Relaxed structures: ZrTiO4

In ZrTiO4, every O atom was replaced by S or Se. Each began in the structure of ZrTiO4, and the atoms and the lattice relaxed within its symmetry.

ZrTiO4 (P4/nbm), unstable to distortion according to a learned potential, relaxed in PBE (VASP):
{"group": "P4/nbm", "origin": 2, "cell": {"a": 5.129, "c": 4.912}, "sites": [["O", "8m", 0.0575, 0.5575, 0.7451], ["Ti", "2c", 0.25, 0.75, 0], ["Zr", "2b", 0.25, 0.25, 0.5]]}

ZrTiS4 (P4/nbm), unstable to distortion according to a learned potential, relaxed in PBE (VASP):
{"group": "P4/nbm", "origin": 2, "cell": {"a": 6.296, "c": 5.999}, "sites": [["S", "8m", 0.056, 0.556, 0.737], ["Ti", "2c", 0.25, 0.75, 0], ["Zr", "2b", 0.25, 0.25, 0.5]]}

ZrTiSe4 (P4/nbm), unstable to distortion according to a learned potential, relaxed in PBE (VASP):
{"group": "P4/nbm", "origin": 2, "cell": {"a": 6.626, "c": 6.338}, "sites": [["Se", "8m", 0.0534, 0.5534, 0.7374], ["Ti", "2c", 0.25, 0.75, 0], ["Zr", "2b", 0.25, 0.25, 0.5]]}
